Tetragonal NiCuAl2 from first principles

The starting structure is that of CuAl3 (P4/mmm), with 1/3 of the Al replaced by Ni in one ordered arrangement.

Method
We optimised the atoms and lattice with plane-wave PBE in VASP, keeping the symmetry. For comparison we relaxed it with the machine-learned potential MACE-MPA-0.

Computing times, on virtual CPUs of a shared server
Method | k-points | One run
PBE (VASP) | 12×12×7 | not given
r2SCAN (GPAW) | 12×12×7 | 79 s on 4 CPUs
MACE-MPA-0 | n/a | under 1 s on 1 CPU
One run is the wall time to compute the 4-atom cell from scratch, at fixed geometry with those k-points, plus any analysis of its bands, orbitals and charges, which differs between methods.

A machine-learned potential finds that this structure, once disturbed, distorts and gains at least 12 meV per atom. The density of states is a broadened average over interpolated bands, and can be 20% or more from the value at the Fermi level itself. The properties listed below are for a state with no moment on Ni. The Fermi velocity is from interpolated bands, which at times puts it 10 to 20% too low.

Structure
{"space_group": "P4mm (No. 99)", "abc_angstrom": [3.184, 3.184, 5.202], "angles": [90, 90, 90], "sites": [["Al", "1a", 0, 0, 0.4657], ["Al", "1b", 0.5, 0.5, 0.7755], ["Ni", "1b", 0.5, 0.5, 0.2682], ["Cu", "1a", 0, 0, 0.9906]]}

Properties
Formation energy (eV/atom): PBE gives −0.326, MACE-MPA-0 gives −0.307
Volume per atom (Å³): PBE gives 13.18, MACE-MPA-0 gives 12.97
Density of states at E_F (states/eV per atom): PBE gives 0.31
Mean Fermi velocity (10⁵ m/s): PBE gives 6.8

It has no band gap in PBE. The force field EAM has no result, as its cell changes shape by over a third as it relaxes.

Stability
At 0 K, MACE-MPA-0 finds it unstable against strain.